Relaxed structures: KRhF6

Hydrostatic pressure was applied to KRhF6. The atoms and the lattice relaxed at each pressure.

KRhF6 (R-3), spin-polarized, relaxed in HSE06:
{"group": "R-3", "cell": {"a": 7.667, "c": 7.459}, "sites": [["F", "18f", 0.1019, 0.8755, 0.6444], ["K", "3a", 0, 0, 0], ["Rh", "3b", 0, 0, 0.5]]}

KRhF6 (R-3), at 5 GPa, spin-polarized, relaxed in r2SCAN:
{"group": "R-3", "cell": {"a": 7.078, "c": 6.857}, "sites": [["F", "18f", 0.0534, 0.8186, 0.6587], ["K", "3a", 0, 0, 0], ["Rh", "3b", 0, 0, 0.5]]}

KRhF6 (R-3), at 5 GPa, spin-polarized, relaxed in PBEsol:
{"group": "R-3", "cell": {"a": 7.069, "c": 6.888}, "sites": [["F", "18f", 0.0536, 0.8197, 0.6598], ["K", "3a", 0, 0, 0], ["Rh", "3b", 0, 0, 0.5]]}

KRhF6 (R-3), at 5 GPa, spin-polarized, relaxed in HSE06:
{"group": "R-3", "cell": {"a": 7.172, "c": 6.973}, "sites": [["F", "18f", 0.0593, 0.8275, 0.6545], ["K", "3a", 0, 0, 0], ["Rh", "3b", 0, 0, 0.5]]}

KRhF6 (R-3), at 10 GPa, spin-polarized, relaxed in r2SCAN:
{"group": "R-3", "cell": {"a": 6.908, "c": 6.664}, "sites": [["F", "18f", 0.0494, 0.8115, 0.6632], ["K", "3a", 0, 0, 0], ["Rh", "3b", 0, 0, 0.5]]}

KRhF6 (R-3), at 10 GPa, spin-polarized, relaxed in PBEsol:
{"group": "R-3", "cell": {"a": 6.888, "c": 6.676}, "sites": [["F", "18f", 0.0494, 0.812, 0.6646], ["K", "3a", 0, 0, 0], ["Rh", "3b", 0, 0, 0.5]]}

KRhF6 (R-3), at 10 GPa, spin-polarized, relaxed in HSE06:
{"group": "R-3", "cell": {"a": 6.972, "c": 6.743}, "sites": [["F", "18f", 0.0534, 0.8181, 0.6595], ["K", "3a", 0, 0, 0], ["Rh", "3b", 0, 0, 0.5]]}

KRhF6 (R-3), at 15 GPa, spin-polarized, relaxed in r2SCAN:
{"group": "R-3", "cell": {"a": 6.789, "c": 6.531}, "sites": [["F", "18f", 0.0471, 0.8071, 0.6664], ["K", "3a", 0, 0, 0], ["Rh", "3b", 0, 0, 0.5]]}

KRhF6 (R-3), at 15 GPa, spin-polarized, relaxed in PBEsol:
{"group": "R-3", "cell": {"a": 6.764, "c": 6.533}, "sites": [["F", "18f", 0.0469, 0.8072, 0.6679], ["K", "3a", 0, 0, 0], ["Rh", "3b", 0, 0, 0.5]]}

KRhF6 (R-3), at 15 GPa, spin-polarized, relaxed in HSE06:
{"group": "R-3", "cell": {"a": 6.839, "c": 6.59}, "sites": [["F", "18f", 0.0505, 0.8127, 0.6629], ["K", "3a", 0, 0, 0], ["Rh", "3b", 0, 0, 0.5]]}

KRhF6 (R-3), at 20 GPa, spin-polarized, relaxed in r2SCAN:
{"group": "R-3", "cell": {"a": 6.696, "c": 6.43}, "sites": [["F", "18f", 0.0455, 0.8038, 0.6689], ["K", "3a", 0, 0, 0], ["Rh", "3b", 0, 0, 0.5]]}

KRhF6 (R-3), at 20 GPa, spin-polarized, relaxed in PBEsol:
{"group": "R-3", "cell": {"a": 6.67, "c": 6.424}, "sites": [["F", "18f", 0.0453, 0.8037, 0.6704], ["K", "3a", 0, 0, 0], ["Rh", "3b", 0, 0, 0.5]]}

KRhF6 (R-3), at 20 GPa, spin-polarized, relaxed in HSE06:
{"group": "R-3", "cell": {"a": 6.739, "c": 6.474}, "sites": [["F", "18f", 0.0486, 0.8088, 0.6655], ["K", "3a", 0, 0, 0], ["Rh", "3b", 0, 0, 0.5]]}
